Relaxed structures: Co3PtCu

In Co3PtCu at 2.5 GPa, every Co atom was replaced by Al, Ni, Rh or Ir. Each began in the structure of Co3PtCu, and the atoms and the lattice relaxed at 2.5 GPa within its symmetry.

Al3PtCu (R3m), at 2.5 GPa, relaxed in r2SCAN (VASP):
{"group": "R3m", "cell": {"a": 2.845, "c": 30.64}, "sites": [["Al", "3a", 0, 0, 0.204], ["Al", "3a", 0, 0, 0.7977], ["Al", "3a", 0, 0, 0.9986], ["Cu", "3a", 0, 0, 0.6011], ["Pt", "3a", 0, 0, 0.3986]]}

Al3PtCu (R3m), at 2.5 GPa, relaxed in PBEsol (VASP):
{"group": "R3m", "cell": {"a": 2.846, "c": 30.563}, "sites": [["Al", "3a", 0, 0, 0.0015], ["Al", "3a", 0, 0, 0.2024], ["Al", "3a", 0, 0, 0.7957], ["Cu", "3a", 0, 0, 0.3989], ["Pt", "3a", 0, 0, 0.6016]]}

Ni3PtCu (R3m), at 2.5 GPa, spin-polarized, relaxed in r2SCAN (VASP):
{"group": "R3m", "cell": {"a": 2.595, "c": 30.59}, "sites": [["Cu", "3a", 0, 0, 0.5987], ["Ni", "3a", 0, 0, 0.2001], ["Ni", "3a", 0, 0, 0.8045], ["Ni", "3a", 0, 0, 0.9964], ["Pt", "3a", 0, 0, 0.4003]]}

Ni3PtCu (R3m), at 2.5 GPa, spin-polarized, relaxed in PBEsol (VASP):
{"group": "R3m", "cell": {"a": 2.58, "c": 30.377}, "sites": [["Cu", "3a", 0, 0, 0.4014], ["Ni", "3a", 0, 0, 0.0035], ["Ni", "3a", 0, 0, 0.1956], ["Ni", "3a", 0, 0, 0.7999], ["Pt", "3a", 0, 0, 0.5996]]}

Rh3PtCu (R3m), at 2.5 GPa, relaxed in r2SCAN (VASP):
{"group": "R3m", "cell": {"a": 2.695, "c": 32.494}, "sites": [["Cu", "3a", 0, 0, 0.5995], ["Pt", "3a", 0, 0, 0.3995], ["Rh", "3a", 0, 0, 0.2019], ["Rh", "3a", 0, 0, 0.8027], ["Rh", "3a", 0, 0, 0.9965]]}

Rh3PtCu (R3m), at 2.5 GPa, relaxed in PBEsol (VASP):
{"group": "R3m", "cell": {"a": 2.678, "c": 32.301}, "sites": [["Cu", "3a", 0, 0, 0.5995], ["Pt", "3a", 0, 0, 0.3995], ["Rh", "3a", 0, 0, 0.2017], ["Rh", "3a", 0, 0, 0.8025], ["Rh", "3a", 0, 0, 0.9968]]}

Ir3PtCu (R3m), at 2.5 GPa, relaxed in r2SCAN (VASP):
{"group": "R3m", "cell": {"a": 2.719, "c": 32.674}, "sites": [["Cu", "3a", 0, 0, 0.5997], ["Ir", "3a", 0, 0, 0.202], ["Ir", "3a", 0, 0, 0.8024], ["Ir", "3a", 0, 0, 0.9966], ["Pt", "3a", 0, 0, 0.3993]]}
